Relaxed structures: WTeO6

Films of WTeO6 with (10-10) faces were cut to different thicknesses. Each has the bulk's composition, and bare surfaces. The in-plane lattice was held at the bulk's, and all atoms relaxed.

WTeO6 (R-3), relaxed in PBEsol:
{"group": "R-3", "cell": {"a": 5.087, "c": 13.139}, "sites": [["O", "18f", 0.0007, 0.3959, 0.7493], ["Te", "3b", 0, 0, 0.5], ["W", "3a", 0, 0, 0]]}

The (10-10) surface of WTeO6 (R-3), 4.4 Å film, relaxed in PBEsol:
24
Lattice="13.1388 0 0 0 5.0868 0 0 0 16.4879" pbc="T T F"
O 2.451 1.68 5.062
O 7.997 1.789 6.695
O 4.572 1.124 6.77
Te 2.709 2.051 6.774
O 10.789 1.577 7.137
O 3.396 3.779 7.123
O 0.841 2.346 7.194
O 9.602 4.015 7.234
O 12.414 4.251 7.375
W 9.078 2.344 7.866
O 6.041 4.071 8.06
W 4.38 0 8.244
Te 10.949 0 8.244
O 2.718 1.016 8.428
W 12.82 2.743 8.622
O 9.484 0.836 9.113
O 12.296 1.072 9.254
O 7.918 2.74 9.294
O 5.363 1.308 9.365
O 11.109 3.51 9.351
Te 6.05 3.036 9.714
O 4.187 3.962 9.718
O 0.762 3.298 9.793
O 6.309 3.407 11.426

The (10-10) surface of WTeO6 (R-3), 5.9 Å film, relaxed in PBEsol:
32
Lattice="13.1388 0 0 0 5.0868 0 0 0 17.9563" pbc="T T F"
O 1.849 2.054 5.543
O 7.835 2.741 6.129
O 12.128 4.348 6.457
O 9.866 0.912 6.64
O 3.556 4.118 6.924
O 5.7 0.688 7.031
Te 2.336 2.708 7.115
W 8.782 2.181 7.412
Te 11.223 5.043 7.813
O 9.783 3.574 7.914
O 3.295 1.462 8.132
W 4.661 0.052 8.216
O 12.189 1.587 8.198
O 1.084 3.349 8.281
O 5.614 3.543 8.6
O 7.62 1.751 8.819
O 9.898 0.792 9.137
O 11.905 4.087 9.356
W 12.857 2.491 9.74
O 3.296 4.281 9.675
O 5.33 0.956 9.758
O 1.084 1.081 9.825
O 7.736 4.057 10.042
Te 6.296 2.587 10.144
W 8.736 0.362 10.544
Te 2.044 4.922 10.841
O 11.818 1.855 10.925
O 0.824 3.513 11.032
O 7.653 1.632 11.316
O 5.39 3.282 11.5
O 9.684 4.89 11.827
O 2.531 0.49 12.414

The (10-10) surface of WTeO6 (R-3), 7.3 Å film, relaxed in PBEsol:
40
Lattice="13.1388 0 0 0 5.0868 0 0 0 19.4248" pbc="T T F"
O 1.85 1.971 5.461
O 8.397 2.931 5.583
O 9.87 0.813 6.756
O 12.191 4.538 6.812
O 5.303 0.754 7.04
Te 2.303 2.625 7.043
O 3.367 4.135 6.978
W 8.893 2.292 7.075
O 9.896 3.46 7.961
O 7.416 1.896 8.111
O 1.004 3.256 8.192
Te 11.14 5.057 8.155
W 4.452 0.061 8.348
O 3.068 1.449 8.265
O 12 1.673 8.508
O 5.386 3.526 8.6
O 9.859 0.524 9.463
O 12.114 4.106 9.567
O 5.409 1.022 9.702
W 0 2.543 9.712
Te 6.569 2.543 9.712
O 7.73 4.065 9.723
O 1.025 0.981 9.858
O 3.279 4.562 9.962
O 7.753 1.561 10.825
O 1.138 3.414 10.917
W 8.686 5.026 11.077
O 12.134 1.831 11.232
O 10.071 3.637 11.16
Te 1.998 0.03 11.27
O 5.722 3.191 11.314
O 3.243 1.627 11.464
W 4.246 2.795 12.35
O 9.771 0.952 12.446
Te 10.836 2.462 12.382
O 7.836 4.333 12.384
O 0.948 0.548 12.613
O 3.268 4.274 12.669
O 4.742 2.156 13.842
O 11.289 3.115 13.964
